Relaxed structures: B5N4As

In B5N4As, every As atom was replaced by P or Sb. Each began in the structure of B5N4As, and the atoms and the lattice relaxed within its symmetry.

B5N4As (Imm2), relaxed in N12 (VASP) (doubtful: it relaxed to a cell whose proportions differ from the given one's by over 8%):
{"group": "Imm2", "cell": {"a": 2.57, "b": 14.381, "c": 3.741}, "sites": [["As", "2b", 0, 0.5, 0.7794], ["B", "2a", 0, 0, 0.8649], ["B", "4d", 0, 0.2039, 0.0158], ["B", "4d", 0, 0.3737, 0.0247], ["N", "4d", 0, 0.1196, 0.7529], ["N", "4d", 0, 0.2926, 0.7594]]}

B5N4P (Imm2), relaxed in N12 (VASP):
{"group": "Imm2", "cell": {"a": 2.653, "b": 13.452, "c": 3.756}, "sites": [["B", "2a", 0, 0, 0.9275], ["B", "4d", 0, 0.2015, 0.0106], ["B", "4d", 0, 0.3837, 0.0194], ["N", "4d", 0, 0.1098, 0.7502], ["N", "4d", 0, 0.2947, 0.7575], ["P", "2b", 0, 0.5, 0.7473]]}

B5N4P (Imm2), relaxed in HSE06 (our DFT code):
{"group": "Imm2", "cell": {"a": 2.678, "b": 13.541, "c": 3.787}, "sites": [["B", "2a", 0, 0, 0.0714], ["B", "4d", 0, 0.2015, 0.9895], ["B", "4d", 0, 0.3838, 0.9807], ["N", "4d", 0, 0.1096, 0.2495], ["N", "4d", 0, 0.2946, 0.2426], ["P", "2b", 0, 0.5, 0.2538]]}

B5N4Sb (Imm2), unstable to distortion according to a learned potential, relaxed in N12 (VASP):
{"group": "Imm2", "cell": {"a": 2.609, "b": 15.573, "c": 3.802}, "sites": [["B", "2a", 0, 0, 0.189], ["B", "4d", 0, 0.2069, 0.9807], ["B", "4d", 0, 0.3621, 0.961], ["N", "4d", 0, 0.1325, 0.2488], ["N", "4d", 0, 0.2909, 0.2396], ["Sb", "2b", 0, 0.5, 0.201]]}

B5N4Sb (Imm2), unstable to distortion according to a learned potential, relaxed in HSE06 (our DFT code):
{"group": "Imm2", "cell": {"a": 2.631, "b": 15.815, "c": 3.813}, "sites": [["B", "2a", 0, 0, 0.1845], ["B", "4d", 0, 0.2073, 0.983], ["B", "4d", 0, 0.3609, 0.9612], ["N", "4d", 0, 0.1331, 0.2496], ["N", "4d", 0, 0.2907, 0.2409], ["Sb", "2b", 0, 0.5, 0.1961]]}

B5N4Sb (Imm2), held on the lattice of B5N4As, relaxed in PBEsol (our DFT code) (doubtful: two programs disagree under PBEsol):
{"group": "Imm2", "cell": {"a": 2.681, "b": 13.94, "c": 3.819}, "sites": [["B", "2a", 0, 0, 0.8283], ["B", "4d", 0, 0.2036, 0.0231], ["B", "4d", 0, 0.3689, 0.0366], ["N", "4d", 0, 0.1203, 0.7563], ["N", "4d", 0, 0.2905, 0.7632], ["Sb", "2b", 0, 0.5, 0.7634]]}

B5N4Sb (Imm2), held on the lattice of B5N4As, relaxed in N12 (VASP) (doubtful: it relaxed to a cell whose proportions differ from the given one's by over 8%):
{"group": "Imm2", "cell": {"a": 2.57, "b": 14.383, "c": 3.741}, "sites": [["B", "2a", 0, 0, 0.8015], ["B", "4d", 0, 0.205, 0.0251], ["B", "4d", 0, 0.3665, 0.0384], ["N", "4d", 0, 0.1247, 0.7587], ["N", "4d", 0, 0.2904, 0.7653], ["Sb", "2b", 0, 0.5, 0.7733]]}

B5N4Sb (Imm2), held on the lattice of B5N4As, relaxed in HSE06 (our DFT code):
{"group": "Imm2", "cell": {"a": 2.716, "b": 13.749, "c": 3.827}, "sites": [["B", "2a", 0, 0, 0.8521], ["B", "4d", 0, 0.203, 0.0194], ["B", "4d", 0, 0.3704, 0.0349], ["N", "4d", 0, 0.1182, 0.7536], ["N", "4d", 0, 0.2907, 0.7622], ["Sb", "2b", 0, 0.5, 0.7578]]}
